MnFe5Ni4 (P4/mmm)

The starting structure is that of Fe3Ni2 (P4/mmm), with 1/6 of the Fe replaced by Mn in one ordered arrangement.

Method
We optimised the atoms and lattice with plane-wave PBEsol in VASP, keeping the symmetry. We then ran TASK (VASP) and r2SCAN (Quantum ESPRESSO) on the result. For comparison we relaxed it with the machine-learned potential MACE-MPA-0.

Computing times, on virtual CPUs of a shared Intel Xeon server
Method | k-points | One run
PBEsol (VASP) | 12×12×2 | not given
TASK (VASP) | 12×12×2 | not given
r2SCAN (Quantum ESPRESSO) | 12×12×2 | 38 min on 16 CPUs
MACE-MPA-0 | n/a | under 1 s on 1 CPU
PBEsol+DMFT (w2dynamics) | 14×14×2 | not given
One run is the wall time to compute the 10-atom cell from scratch, at fixed geometry with those k-points, plus any analysis of its bands, orbitals and charges, which differs between methods. DMFT's k-points and times are for primitive cells, which can have fewer atoms, and one run covers its bands and all the iterations of its loop.

The formation energy's elemental references include antiferromagnetic fcc Mn. TASK is a meta-GGA for band gaps, whose exchange depends strongly on the kinetic energy density, with LDA correlation. The density of states is a broadened average over interpolated bands, and can be 20% or more from the value at the Fermi level itself. The spins were started parallel, and another order may lie lower.

Structure
The crystal is tetragonal (P4/mmm). Its primitive cell in POSCAR format:
MnFe5Ni4
1.0
2.4341 0 0
0 2.4341 0
0 0 18.1515
Mn Fe Ni
1 5 4
Direct
0 0 0.5
0 0 0.8938
0 0 0.1062
0 0 0.3031
0 0 0.6969
0.5 0.5 0
0.5 0.5 0.2048
0.5 0.5 0.4029
0.5 0.5 0.5971
0.5 0.5 0.7952

Properties
Property | Method and value
Formation energy (eV/atom) | PBEsol gives 0.004, MACE-MPA-0 gives −0.007
Bulk modulus (GPa) | MACE-MPA-0 gives 150
Density of states within 0.4 eV of E_F (states/eV per atom) | PBEsol gives 1.06, TASK gives 0.58, r2SCAN gives 0.58

Stability
At 0 K, MACE-MPA-0 finds no imaginary vibration at the zone centre.